Relaxed structures: ZnSe

The outermost plane of Se on both faces of a (110) film of ZnSe was replaced by O, S or Te. The film has 8 atoms in its cell. They relaxed, at the in-plane lattice that an earlier step gave it.

A (110) film of ZnSe, about 8 Å thick, relaxed in PBEsol (ABINIT):
8
Lattice="5.6299 0 0 0 3.981 0 0 0 18.9807" pbc="T T F"
Se 1.43 0 6.311
Zn 2.528 1.99 7.022
Zn 0.139 0 8.35
Se 4.347 1.99 8.565
Se 1.532 0 10.416
Zn 2.954 1.99 10.631
Zn 5.343 0 11.958
Se 4.245 1.99 12.67

A (110) film of ZnSe, about 8 Å thick, with O for the outermost Se, relaxed in PBEsol (ABINIT):
8
Lattice="5.6299 0 0 0 3.981 0 0 0 19.3666" pbc="T T F"
O 1.669 0 7.361
Zn 2.204 1.99 7.469
Zn 0.197 0 8.593
Se 4.374 1.99 8.588
Se 1.559 0 10.779
Zn 3.012 1.99 10.774
Zn 5.019 0 11.898
O 4.484 1.99 12.006

A (110) film of ZnSe, about 8 Å thick, with S for the outermost Se, relaxed in PBEsol (ABINIT):
8
Lattice="5.6299 0 0 0 3.981 0 0 0 19.3666" pbc="T T F"
S 1.483 0 6.695
Zn 2.461 1.99 7.24
Zn 0.151 0 8.561
Se 4.35 1.99 8.721
Se 1.535 0 10.645
Zn 2.966 1.99 10.806
Zn 5.276 0 12.127
S 4.298 1.99 12.672

A (110) film of ZnSe, about 8 Å thick, with Te for the outermost Se, relaxed in PBEsol (ABINIT):
8
Lattice="5.6299 0 0 0 3.981 0 0 0 19.3666" pbc="T T F"
Te 1.362 0 6.236
Zn 2.628 1.99 7.162
Zn 0.117 0 8.518
Se 4.338 1.99 8.803
Se 1.523 0 10.564
Zn 2.932 1.99 10.849
Zn 5.443 0 12.205
Te 4.177 1.99 13.131
